Y2CuZn4Ga3 (P-4m2)

The starting structure is a calculated one from the Alexandria database (agm004523338).

Our DFT code relaxed the cell in r2SCAN, with our DFT code's soft PAW datasets, plane waves to 500 eV, Gaussian smearing of 0.1 eV. A copy was also relaxed with the hybrid HSE06 (our DFT code), PBEsol (our DFT code) and the machine-learned potential PET-OMat-S.

Computing times, on virtual CPUs of a shared AMD EPYC server
Method | k-points | One run
r2SCAN (our DFT code) | 8×8×3 | 70 s on 1 CPU
PBEsol (our DFT code) | 8×8×3 | 42 s on 1 CPU
SCAN (GPAW) | 8×8×3 | not given
OFR2 (VASP) | 8×8×3 | not given
HISS (our DFT code) | 8×8×3 | 70 s on 6 CPUs
HSE06 (our DFT code) | 8×8×3 | 64 s on 6 CPUs
PET-OMat-S | n/a | under 1 s on 1 CPU
One run is the wall time to compute the 10-atom cell from scratch, at fixed geometry with those k-points, plus any analysis of its bands, orbitals and charges, which differs between methods.

r2SCAN: This metal's shear constants change too much with the k-mesh or smearing to give. HSE06 tends to make a metal's bands too wide and its moments too large, so a GGA is often nearer to measurement. The density of states is a broadened average over interpolated bands, and can be 20% or more from the value at the Fermi level itself.

{"space_group": "P-4m2 (No. 115)", "abc_angstrom": [4.089, 4.089, 10.504], "angles": [90, 90, 90], "sites": [["Cu", "1a", 0, 0, 0], ["Zn", "1c", 0.5, 0.5, 0.5], ["Zn", "1d", 0, 0, 0.5], ["Zn", "2g", 0.5, 0, 0.1314], ["Ga", "1b", 0.5, 0.5, 0], ["Ga", "2g", 0.5, 0, 0.3591], ["Y", "2g", 0, 0.5, 0.2469]]}

Property | Method and value
Formation energy (eV/atom) | r2SCAN gives −0.468, HSE06 gives −0.446, PBEsol gives −0.434, PET-OMat-S gives −0.401
Volume per atom (Å³) | r2SCAN gives 17.56, HSE06 gives 18.05, PBEsol gives 17.18, PET-OMat-S gives 18.09
Bulk modulus (GPa) | r2SCAN gives 91, HSE06 gives 82, PBEsol gives 93, PET-OMat-S gives 79
Density of states at E_F (states/eV per atom) | r2SCAN gives 0.31, HSE06 gives 0.28, PBEsol gives 0.34
Highest phonon at Γ (cm⁻¹) | HSE06 gives 252, PBEsol gives 262, PET-OMat-S gives 247

It has no band gap in r2SCAN. It has none in HISS or HSE06 either.

At 0 K, PBEsol finds no imaginary vibration at the zone centre.